SrCa2Mg6Sb6 (P-31m)

This crystal was derived from CaMg2Sb2 (P-3m1) by replacing 33.3% of the Ca by Sr in an ordered pattern.

Method
Structure relaxed by r2SCAN in the program VASP. Also run on that structure: the hybrid HSE06 (VASP).

Computing times, on virtual CPUs of a shared Intel Xeon server
Method | k-points | One run
r2SCAN (VASP) | 3×4×4 | not given
GLLB-SC (GPAW) | 3×4×4 | 7.3 min on 2 CPUs
HSE06 (VASP) | 2×2×2 | not given
sX-LDA (VASP) | 2×2×2 | not given
One run is the wall time to compute the 15-atom cell from scratch, at fixed geometry with those k-points, plus any analysis of its bands, orbitals and charges, which differs between methods.

Spin-orbit coupling is left out of the properties listed below, though the crystal holds Sb. For the thermal conductivity, force constants were fitted to randomly displaced supercells, with k-meshes of their own, for the phonons' Boltzmann equation with three-phonon, four-phonon and isotope scattering. The crystal is perfect, ordered and at its 0 K volume, and conduction and scattering by electrons are left out. With r2SCAN or PBEsol, half of about 90 measured crystals came within a fifth and nine in ten within a factor of 2, not counting the softest and most anharmonic, for which no value is given. Heat that tunnels between modes is added, by Wigner's formula. Where no program gave Born charges under r2SCAN, PBEsol's were used, which in eleven tests changed a value by up to 4%. A random alloy can conduct several times less than an ordered one, and tens of times less if its masses differ widely. A learned potential lacks long-range dipole forces, and is typically 10 to 25% from DFT.

Structure
{"space_group": "P-31m (No. 162)", "abc_angstrom": [8.112, 8.112, 7.68], "angles": [90, 90, 120], "sites": [["Mg", "6k", 0, 0.3326, 0.6295], ["Sr", "1a", 0, 0, 0], ["Ca", "2c", 0.3333, 0.6667, 0], ["Sb", "6k", 0, 0.337, 0.2506]]}

Properties
Property | r2SCAN | HSE06
Band gap (eV) | 1.25 | 1.42
Formation energy (eV/atom) | −0.894 | n/a
Volume per atom (Å³) | 29.18 | n/a
Mean lattice thermal conductivity at 300 K (W/(m K)) | 4.75 | n/a

In r2SCAN the gap is indirect; the valence edge is mainly Sb p. GLLB-SC in the program GPAW disagrees on the band gap, giving 1.98 eV. PBEsol in the program VASP disagrees on the band gap, giving 0.76 eV.

Stability
At 0 K, r2SCAN finds no imaginary vibration at the zone centre. Its r2SCAN energy of mixing from CaMg2Sb2 and SrMg2Sb2 in the P-3m1 structure is +4 meV/atom.